Crystal record: CdSn4S5 (I4/mmm)

CdSn4S5 was derived from PbSn4Te5 (I4/mmm) by replacing Te by S, then replacing Pb by Cd.

PBEsol: plane-wave DFT (VASP), gave the structure
SevenNet-l3i5: machine-learned potential, relaxed for itself

Computing times, on virtual CPUs of a shared server
Method | k-points | One run
PBEsol (VASP) | 7×7×7 | 3.2 min on 2 CPUs
SevenNet-l3i5 | n/a | under 1 s on 1 CPU
One run is the wall time to compute the 10-atom cell from scratch, at fixed geometry with those k-points, plus any analysis of its bands, orbitals and charges, which differs between methods.

A machine-learned potential finds that this structure, once disturbed, distorts and gains at least 14 meV per atom. The formation energy's elemental references include the S8 molecule.

The crystal is tetragonal (I4/mmm). Its primitive cell in POSCAR format:
CdSn4S5
1.0
0 -4.0384 0
-4.0384 0 0
2.0192 -2.0192 -14.1642
Sn S Cd
4 5 1
Direct
0.4043 0.5957 0.1913
0.7993 0.2007 0.4015
0.2007 0.7993 0.5985
0.5957 0.4043 0.8087
0.0928 0.9072 0.8143
0.5 0.5 0
0.9072 0.0928 0.1857
0.2985 0.7015 0.4031
0.7015 0.2985 0.5969
0 0 0

Cd has 6 S at 2.63 to 2.86 Å; Sn has 6 S at 2.71 to 3.06 Å.

At 0 K, SevenNet-l3i5 finds it unstable, with imaginary vibration at the zone centre (down to 95i cm⁻¹).

Property | Method and value
Formation energy (eV/atom) | PBEsol gives −0.463, SevenNet-l3i5 gives −0.434
Volume per atom (Å³) | PBEsol gives 23.10, SevenNet-l3i5 gives 24.54

It has no band gap in PBEsol.